Relaxed structures: GeSb2Se2Te2

In a sheet of GeSb2Se2Te2, every Sb atom was replaced by Sc or Bi. Each began in the structure of GeSb2Se2Te2, and the atoms and the in-plane lattice relaxed within its symmetry.

A sheet of GeSc2Se2Te2, relaxed in PBE (GPAW):
7
Lattice="3.9825 0 0 -1.9913 3.449 0 0 0 23.7883" pbc="T T F"
Te 0 0 6.634
Sc 0 2.299 8.256
Te 1.991 1.15 10.215
Sc 0 0 12.191
Se 0 2.299 13.477
Ge 1.991 1.15 16.446
Se 0 0 17.759

A sheet of GeBi2Se2Te2, relaxed in PBE (GPAW):
7
Lattice="4.2177 0 0 -2.1088 3.6526 0 0 0 24.5422" pbc="T T F"
Te 0 0 6.742
Bi 0 2.435 8.566
Te 2.109 1.218 10.725
Bi 0 0 12.873
Se 0 2.435 14.438
Ge 2.109 1.218 16.617
Se 0 0 17.778
